Computed properties of CsK2Au3Sb2 (R-3m)

The starting structure is a calculated one from the Open Quantum Materials Database.

HSE06: hybrid DFT (VASP), gave the structure
r2SCAN: meta-GGA DFT (VASP), relaxed for itself
PET-OMat-S: machine-learned potential, relaxed for itself
OFR2: meta-GGA DFT (VASP), at the HSE06 geometry

Computing times, on virtual CPUs of a shared Intel Xeon server
Method | k-points | One run
HSE06 (VASP) | 2×2×2 | 4.9 min on 2 CPUs
r2SCAN (VASP) | 5×5×5 | 4.5 min on 1 CPU
OFR2 (VASP) | 5×5×5 | 4.9 min on 1 CPU
r2SCAN+D3(BJ) (VASP) | 5×5×5 | 5 min on 2 CPUs
HSE12 (VASP) | 3×3×3 | 5.2 min on 8 CPUs
PET-OMat-S | n/a | under 1 s on 1 CPU
One run is the wall time to compute the 8-atom cell from scratch, at fixed geometry with those k-points, plus any analysis of its bands, orbitals and charges, which differs between methods. Semilocal runs correct the energies, forces and stresses of HSE06 (VASP) for a coarse k-mesh, and a single run's time leaves them out.

Spin-orbit coupling is left out of the properties listed below, though the crystal holds Sb. Optical values are for the mean permittivity over polarisations, from direct transitions, broadened by 0.1 eV or more, and lack excitons, local fields and phonons. They have a k-mesh of their own (8×8×8), which can leave them a few per cent off. For HSE06 they come from its own bands, often on a coarser mesh. The onset of absorption is not the band gap. In tests on known crystals, it was typically 23% too low in PBEsol and 8% too low in r2SCAN, but 9% too high with the hybrid HSE06. In tests on transparent crystals, the index at 589 nm was typically 11% too high in PBEsol and 6% too high in r2SCAN, and 3 or 4% off with the hybrid HSE06. In tests on known crystals, the index and extinction at 193 nm were typically 0.1 off, and at times 0.6. A method whose gap is too narrow can find absorption in a crystal that is really transparent at that wavelength. OFR2 is an orbital-free form of r2SCAN, made for metals, which takes the density's Laplacian in place of the kinetic energy density. OFR2 typically makes a semiconductor's gap 1.0 eV too narrow. The HSE06 k-mesh is coarse, which can put its gap about 0.1 eV off.

Property | HSE06 | r2SCAN | PET-OMat-S | OFR2
Band gap (eV) | 1.55 | 1.22 | n/a | 1.17
Formation energy (eV/atom) | −0.536 | −0.581 | −0.499 | n/a
Volume per atom (Å³) | 33.15 | 32.40 | 33.93 | n/a
Onset of strong absorption (10 per μm), in eV | 2.21 | 1.86 | n/a | 1.75
Reflectance at 589 nm (%) | 33.4 | 41.1 | n/a | 42.2
Refractive index at 589 nm | 3.72 | 4.19 | n/a | 4.13
Extinction coefficient at 193 nm | 1.24 | 1.30 | n/a | 1.34
Bulk modulus (GPa) | n/a | n/a | 15 | n/a

Local-orbital PBEsol+D3 in the program SIESTA disagrees on the volume per atom, giving 28.90 Å³.

At 0 K, PBEsol in the program VASP finds no imaginary vibration at the zone centre.

data_CsK2Au3Sb2
_symmetry_space_group_name_H-M 'R-3m'
_symmetry_Int_Tables_number 166
_cell_length_a 6.467
_cell_length_b 6.467
_cell_length_c 21.963
_cell_angle_alpha 90
_cell_angle_beta 90
_cell_angle_gamma 120
loop_
_atom_site_label
_atom_site_fract_x
_atom_site_fract_y
_atom_site_fract_z
K1 0 0 0.4183
Sb1 0 0 0.2533
Cs1 0 0 0
Au1 0 0.5 0.5